Relaxed structures: In2SeS

In a sheet of In2SeS, one Se atom in 9 was replaced by Cl or Te. All runs used one cell of 36 atoms, in which the atoms and the in-plane lattice relaxed.

Cl substituting for Se in a sheet of In2SeS, 1 in 9, spin-polarized, relaxed in PBE (GPAW):
36
Lattice="12.0216 0 0 -6.0108 10.4111 0 0 0 18.262" pbc="T T F"
S 6.033 1.139 6.498
S 9.996 1.139 6.498
S 2.004 1.157 6.497
S 8.014 4.627 6.526
S 0.004 4.655 6.498
S 4.003 4.655 6.498
S -1.977 8.087 6.498
S 2.004 8.097 6.52
S 5.984 8.087 6.498
In -0.015 2.322 7.558
In 4.022 2.322 7.558
In 8.014 2.313 7.64
In -2.003 5.784 7.64
In 2.004 5.791 7.634
In 6.01 5.784 7.64
In -4.007 9.237 7.558
In 0.006 9.251 7.634
In 4.001 9.251 7.634
In -0.091 2.366 10.398
In 4.098 2.366 10.398
In -4.007 9.149 10.398
In 8.014 2.309 10.468
In -2 5.786 10.468
In 2.004 5.782 10.456
In 6.007 5.786 10.468
In -0.001 9.255 10.456
In 4.008 9.255 10.456
Cl 2.004 1.157 11.668
Se 5.996 1.153 11.791
Se 10.032 1.153 11.791
Se 0.01 4.616 11.791
Se 3.997 4.616 11.791
Se 8.014 4.627 11.775
Se -2.008 8.112 11.791
Se 2.004 8.097 11.772
Se 6.015 8.112 11.791

Te substituting for Se in a sheet of In2SeS, 1 in 9, relaxed in PBE (GPAW):
36
Lattice="12.0145 0 0 -6.0072 10.4049 0 0 0 18.262" pbc="T T F"
S 2.002 1.156 6.524
S 6.001 1.156 6.494
S 10.019 1.156 6.494
S 0.003 4.619 6.494
S 4.002 4.619 6.494
S 8.01 4.624 6.47
S -2.006 8.098 6.494
S 2.002 8.093 6.493
S 6.011 8.098 6.494
In -0.004 2.315 7.637
In 4.009 2.315 7.637
In 8.01 2.316 7.602
In -2.006 5.779 7.602
In 2.002 5.78 7.619
In 6.01 5.779 7.602
In -4.005 9.244 7.637
In 0 9.249 7.619
In 4.005 9.249 7.619
In 8.01 2.317 10.416
In -2.006 5.778 10.416
In 2.002 5.781 10.436
In 6.011 5.778 10.416
In 0.001 9.248 10.436
In 4.004 9.248 10.436
In -0.032 2.331 10.457
In 4.037 2.331 10.457
In -4.005 9.211 10.457
Se 6.037 1.155 11.749
Se 9.982 1.155 11.749
Se 8.01 4.624 11.735
Se -0.014 4.651 11.749
Se 4.019 4.651 11.749
Se -1.987 8.067 11.749
Se 2.002 8.093 11.748
Se 5.992 8.067 11.749
Te 2.002 1.156 12.028
